Relaxed structures: Hf2TaNbC4

In Hf2TaNbC4, one C atom in 16 (next to 4 Hf, 1 Nb and 1 Ta) was replaced by Si or Cl. All runs used one cell of 32 atoms, in which the atoms and the lattice relaxed.

Hf2TaNbC4 (I4/mmm), relaxed in TM (VASP):
{"group": "I4/mmm", "cell": {"a": 4.532, "c": 9.05}, "sites": [["C", "4c", 0, 0.5, 0], ["C", "4e", 0, 0, 0.2478], ["Hf", "4d", 0, 0.5, 0.25], ["Nb", "2b", 0, 0, 0.5], ["Ta", "2a", 0, 0, 0]]}

Hf2TaNbC4 (I4/mmm), relaxed in r2SCAN+SOC (our DFT code):
{"group": "I4/mmm", "cell": {"a": 4.549, "c": 9.084}, "sites": [["C", "4c", 0, 0.5, 0], ["C", "4e", 0, 0, 0.2471], ["Hf", "4d", 0, 0.5, 0.25], ["Nb", "2b", 0, 0, 0.5], ["Ta", "2a", 0, 0, 0]]}

Hf2TaNbC4 (I4/mmm), relaxed in HSE06 (our DFT code):
{"group": "I4/mmm", "cell": {"a": 4.54, "c": 9.063}, "sites": [["C", "4c", 0, 0.5, 0], ["C", "4e", 0, 0, 0.2476], ["Hf", "4d", 0, 0.5, 0.25], ["Nb", "2b", 0, 0, 0.5], ["Ta", "2a", 0, 0, 0]]}

Si substituting for C (next to 4 Hf, 1 Nb and 1 Ta) in Hf2TaNbC4 (I4/mmm), 1 in 16, relaxed in r2SCAN (our DFT code):
{"group": "I4mm", "cell": {"a": 6.505, "c": 18.341}, "sites": [["C", "2a", 0, 0, 0.3777], ["C", "2a", 0, 0, 0.6234], ["C", "2a", 0, 0, 0.8744], ["C", "4b", 0, 0.5, 0.1266], ["C", "4b", 0, 0.5, 0.3735], ["C", "8c", 0.2488, 0.2488, 0.7509], ["C", "8c", 0.249, 0.249, 0.499], ["Hf", "8c", 0.2376, 0.2376, 0.625], ["Hf", "8c", 0.2499, 0.2499, 0.375], ["Nb", "2a", 0, 0, 0.2577], ["Nb", "2a", 0, 0, 0.7534], ["Nb", "4b", 0, 0.5, 0.4991], ["Si", "2a", 0, 0, 0.1251], ["Ta", "2a", 0, 0, 0.4969], ["Ta", "2a", 0, 0, 0.9919], ["Ta", "4b", 0, 0.5, 0.2508]]}

Si substituting for C (next to 4 Hf, 1 Nb and 1 Ta) in Hf2TaNbC4 (I4/mmm), 1 in 16, relaxed in PBEsol (our DFT code):
{"group": "I4mm", "cell": {"a": 6.46, "c": 18.22}, "sites": [["C", "2a", 0, 0, 0.3777], ["C", "2a", 0, 0, 0.6237], ["C", "2a", 0, 0, 0.874], ["C", "4b", 0, 0.5, 0.1263], ["C", "4b", 0, 0.5, 0.3738], ["C", "8c", 0.2492, 0.2492, 0.7508], ["C", "8c", 0.2494, 0.2494, 0.4991], ["Hf", "8c", 0.2373, 0.2373, 0.625], ["Hf", "8c", 0.2499, 0.2499, 0.375], ["Nb", "2a", 0, 0, 0.2582], ["Nb", "2a", 0, 0, 0.7529], ["Nb", "4b", 0, 0.5, 0.4995], ["Si", "2a", 0, 0, 0.1253], ["Ta", "2a", 0, 0, 0.4973], ["Ta", "2a", 0, 0, 0.9916], ["Ta", "4b", 0, 0.5, 0.2504]]}

Si substituting for C (next to 4 Hf, 1 Nb and 1 Ta) in Hf2TaNbC4 (I4/mmm), 1 in 16, relaxed in TM (VASP):
{"group": "I4mm", "cell": {"a": 6.476, "c": 18.262}, "sites": [["C", "2a", 0, 0, 0.3777], ["C", "2a", 0, 0, 0.6238], ["C", "2a", 0, 0, 0.8741], ["C", "4b", 0, 0.5, 0.1263], ["C", "4b", 0, 0.5, 0.3738], ["C", "8c", 0.2492, 0.2492, 0.7508], ["C", "8c", 0.2493, 0.2493, 0.4991], ["Hf", "8c", 0.2373, 0.2373, 0.625], ["Hf", "8c", 0.2499, 0.2499, 0.375], ["Nb", "2a", 0, 0, 0.258], ["Nb", "2a", 0, 0, 0.7528], ["Nb", "4b", 0, 0.5, 0.4994], ["Si", "2a", 0, 0, 0.1253], ["Ta", "2a", 0, 0, 0.4973], ["Ta", "2a", 0, 0, 0.9918], ["Ta", "4b", 0, 0.5, 0.2505]]}

Si substituting for C (next to 4 Hf, 1 Nb and 1 Ta) in Hf2TaNbC4 (I4/mmm), 1 in 16, relaxed in r2SCAN+SOC (our DFT code):
{"group": "I4mm", "cell": {"a": 6.501, "c": 18.334}, "sites": [["C", "2a", 0, 0, 0.3778], ["C", "2a", 0, 0, 0.6234], ["C", "2a", 0, 0, 0.8745], ["C", "4b", 0, 0.5, 0.1267], ["C", "4b", 0, 0.5, 0.3735], ["C", "8c", 0.2488, 0.2488, 0.7509], ["C", "8c", 0.249, 0.249, 0.499], ["Hf", "8c", 0.2376, 0.2376, 0.625], ["Hf", "8c", 0.2499, 0.2499, 0.375], ["Nb", "2a", 0, 0, 0.2577], ["Nb", "2a", 0, 0, 0.7534], ["Nb", "4b", 0, 0.5, 0.4991], ["Si", "2a", 0, 0, 0.1251], ["Ta", "2a", 0, 0, 0.4969], ["Ta", "2a", 0, 0, 0.9919], ["Ta", "4b", 0, 0.5, 0.2507]]}

Si substituting for C (next to 4 Hf, 1 Nb and 1 Ta) in Hf2TaNbC4 (I4/mmm), 1 in 16, relaxed in HSE06 (our DFT code):
{"group": "I4mm", "cell": {"a": 6.488, "c": 18.29}, "sites": [["C", "2a", 0, 0, 0.3775], ["C", "2a", 0, 0, 0.6238], ["C", "2a", 0, 0, 0.8742], ["C", "4b", 0, 0.5, 0.1264], ["C", "4b", 0, 0.5, 0.3737], ["C", "8c", 0.2489, 0.2489, 0.7509], ["C", "8c", 0.2491, 0.2491, 0.499], ["Hf", "8c", 0.2375, 0.2375, 0.6249], ["Hf", "8c", 0.2499, 0.2499, 0.375], ["Nb", "2a", 0, 0, 0.2579], ["Nb", "2a", 0, 0, 0.7533], ["Nb", "4b", 0, 0.5, 0.499], ["Si", "2a", 0, 0, 0.1254], ["Ta", "2a", 0, 0, 0.4969], ["Ta", "2a", 0, 0, 0.9919], ["Ta", "4b", 0, 0.5, 0.2508]]}

Cl substituting for C (next to 4 Hf, 1 Nb and 1 Ta) in Hf2TaNbC4 (I4/mmm), 1 in 16, relaxed in r2SCAN (our DFT code):
{"group": "I4mm", "cell": {"a": 6.498, "c": 18.336}, "sites": [["C", "2a", 0, 0, 0.3783], ["C", "2a", 0, 0, 0.6234], ["C", "2a", 0, 0, 0.8736], ["C", "4b", 0, 0.5, 0.1266], ["C", "4b", 0, 0.5, 0.3733], ["C", "8c", 0.2469, 0.2469, 0.0001], ["C", "8c", 0.2471, 0.2471, 0.25], ["Cl", "2a", 0, 0, 0.1247], ["Hf", "8c", 0.2321, 0.2321, 0.625], ["Hf", "8c", 0.2499, 0.2499, 0.3749], ["Nb", "2a", 0, 0, 0.2647], ["Nb", "2a", 0, 0, 0.7539], ["Nb", "4b", 0, 0.5, 0.0009], ["Ta", "2a", 0, 0, 0.4959], ["Ta", "2a", 0, 0, 0.9852], ["Ta", "4b", 0, 0.5, 0.2495]]}

Cl substituting for C (next to 4 Hf, 1 Nb and 1 Ta) in Hf2TaNbC4 (I4/mmm), 1 in 16, relaxed in PBEsol (our DFT code):
{"group": "I4mm", "cell": {"a": 6.453, "c": 18.207}, "sites": [["C", "2a", 0, 0, 0.3782], ["C", "2a", 0, 0, 0.6237], ["C", "2a", 0, 0, 0.8733], ["C", "4b", 0, 0.5, 0.1262], ["C", "4b", 0, 0.5, 0.3737], ["C", "8c", 0.2471, 0.2471, 0.0001], ["C", "8c", 0.2472, 0.2472, 0.2499], ["Cl", "2a", 0, 0, 0.1249], ["Hf", "8c", 0.233, 0.233, 0.625], ["Hf", "8c", 0.2499, 0.2499, 0.3749], ["Nb", "2a", 0, 0, 0.264], ["Nb", "2a", 0, 0, 0.7529], ["Nb", "4b", 0, 0.5, 0.0008], ["Ta", "2a", 0, 0, 0.4968], ["Ta", "2a", 0, 0, 0.986], ["Ta", "4b", 0, 0.5, 0.2495]]}

Cl substituting for C (next to 4 Hf, 1 Nb and 1 Ta) in Hf2TaNbC4 (I4/mmm), 1 in 16, relaxed in TM (VASP):
{"group": "I4mm", "cell": {"a": 6.469, "c": 18.254}, "sites": [["C", "2a", 0, 0, 0.3784], ["C", "2a", 0, 0, 0.6237], ["C", "2a", 0, 0, 0.8732], ["C", "4b", 0, 0.5, 0.1263], ["C", "4b", 0, 0.5, 0.3737], ["C", "8c", 0.2469, 0.2469, 0.0001], ["C", "8c", 0.247, 0.247, 0.2499], ["Cl", "2a", 0, 0, 0.125], ["Hf", "8c", 0.2324, 0.2324, 0.625], ["Hf", "8c", 0.2499, 0.2499, 0.3749], ["Nb", "2a", 0, 0, 0.2645], ["Nb", "2a", 0, 0, 0.753], ["Nb", "4b", 0, 0.5, 0.0008], ["Ta", "2a", 0, 0, 0.4967], ["Ta", "2a", 0, 0, 0.9854], ["Ta", "4b", 0, 0.5, 0.2495]]}

Cl substituting for C (next to 4 Hf, 1 Nb and 1 Ta) in Hf2TaNbC4 (I4/mmm), 1 in 16, relaxed in r2SCAN+SOC (our DFT code):
{"group": "I4mm", "cell": {"a": 6.495, "c": 18.325}, "sites": [["C", "2a", 0, 0, 0.3784], ["C", "2a", 0, 0, 0.6234], ["C", "2a", 0, 0, 0.8736], ["C", "4b", 0, 0.5, 0.1266], ["C", "4b", 0, 0.5, 0.3733], ["C", "8c", 0.2468, 0.2468, 0.0001], ["C", "8c", 0.247, 0.247, 0.2499], ["Cl", "2a", 0, 0, 0.1247], ["Hf", "8c", 0.2319, 0.2319, 0.625], ["Hf", "8c", 0.2499, 0.2499, 0.3749], ["Nb", "2a", 0, 0, 0.2647], ["Nb", "2a", 0, 0, 0.7538], ["Nb", "4b", 0, 0.5, 0.0011], ["Ta", "2a", 0, 0, 0.496], ["Ta", "2a", 0, 0, 0.9851], ["Ta", "4b", 0, 0.5, 0.2494]]}

Cl substituting for C (next to 4 Hf, 1 Nb and 1 Ta) in Hf2TaNbC4 (I4/mmm), 1 in 16, relaxed in HSE06 (our DFT code):
{"group": "I4mm", "cell": {"a": 6.48, "c": 18.284}, "sites": [["C", "2a", 0, 0, 0.3781], ["C", "2a", 0, 0, 0.6236], ["C", "2a", 0, 0, 0.8735], ["C", "4b", 0, 0.5, 0.1264], ["C", "4b", 0, 0.5, 0.3735], ["C", "8c", 0.2468, 0.2468, 0.0001], ["C", "8c", 0.2469, 0.2469, 0.25], ["Cl", "2a", 0, 0, 0.1249], ["Hf", "8c", 0.2324, 0.2324, 0.625], ["Hf", "8c", 0.2499, 0.2499, 0.3749], ["Nb", "2a", 0, 0, 0.2647], ["Nb", "2a", 0, 0, 0.7538], ["Nb", "4b", 0, 0.5, 0.0011], ["Ta", "2a", 0, 0, 0.496], ["Ta", "2a", 0, 0, 0.9852], ["Ta", "4b", 0, 0.5, 0.2494]]}
